Relaxed structures: W2S3Te

Sheets with different numbers of (001) layers were taken from layered W2S3Te, stacked as in the bulk. Indices refer to the conventional cell of the ordered crystal (Pmn21). On the hexagonal axes of the simpler crystal in which S and Te aren't told apart, (001) is of the type {0001}. Each sheet stands free in vacuum, and its atoms and in-plane lattice relaxed.

A sheet of W2S3Te (Pmn21), 1 layer, relaxed in PBE+D3(BJ) (VASP):
6
Lattice="3.2449 0 0 0 5.5769 0 0 0 16.5241" pbc="T T F"
S 1.622 2.362 6.502
S 0 5.137 6.564
W 1.622 0.523 8.069
W 0 3.252 8.075
S 1.622 2.352 9.617
Te 0 5.139 10.033

A sheet of W2S3Te (Pmn21), 2 layers, relaxed in PBE+D3(BJ) (VASP):
12
Lattice="3.2417 0 0 0 5.5733 0 0 0 22.9018" pbc="T T F"
S 1.621 2.368 6.475
S 0 5.138 6.535
W 1.621 0.53 8.04
W 0 3.253 8.05
S 1.621 2.355 9.598
Te 0 5.143 9.995
S 0 3.2 12.904
S 1.621 0.44 12.973
W 1.621 2.32 14.483
W 0 5.043 14.471
S 0 3.219 16.024
Te 1.621 0.43 16.436
